Relaxed structures: In2AlP2Sb

In In2AlP2Sb, one P atom in 8 (next to 1 Al and 3 In) was replaced by Se or Te. All runs used one cell of 24 atoms, in which the atoms and the lattice relaxed.

Se substituting for P (next to 1 Al and 3 In) in In2AlP2Sb (P3m1), 1 in 8, relaxed in PBEsol (VASP):
{"group": "P3m1", "cell": {"a": 8.461, "c": 10.405}, "sites": [["Al", "1a", 0, 0, 0.9275], ["Al", "3d", 0.0012, 0.5006, 0.9185], ["In", "1b", "1/3", "2/3", 0.2197], ["In", "1c", "2/3", "1/3", 0.6071], ["In", "3d", 0.1767, 0.3533, 0.6042], ["In", "3d", 0.3348, 0.1674, 0.2218], ["P", "1b", "1/3", "2/3", 0.9746], ["P", "3d", 0.3336, 0.1668, 0.9765], ["P", "3d", 0.5015, 0.003, 0.6907], ["Sb", "1c", "2/3", "1/3", 0.3383], ["Sb", "3d", 0.1668, 0.3335, 0.3362], ["Se", "1a", 0, 0, 0.6892]]}

Te substituting for P (next to 1 Al and 3 In) in In2AlP2Sb (P3m1), 1 in 8, relaxed in PBEsol (VASP):
{"group": "P3m1", "cell": {"a": 8.494, "c": 10.47}, "sites": [["Al", "1a", 0, 0, 0.9439], ["Al", "3d", 0.5001, 0.0003, 0.9187], ["In", "1b", "1/3", "2/3", 0.215], ["In", "1c", "2/3", "1/3", 0.6108], ["In", "3d", 0.1843, 0.3686, 0.5976], ["In", "3d", 0.338, 0.169, 0.2231], ["P", "1b", "1/3", "2/3", 0.9724], ["P", "3d", 0.3366, 0.1683, 0.9793], ["P", "3d", 0.5019, 0.0037, 0.6919], ["Sb", "1c", "2/3", "1/3", 0.3431], ["Sb", "3d", 0.1675, 0.335, 0.332], ["Te", "1a", 0, 0, 0.6868]]}
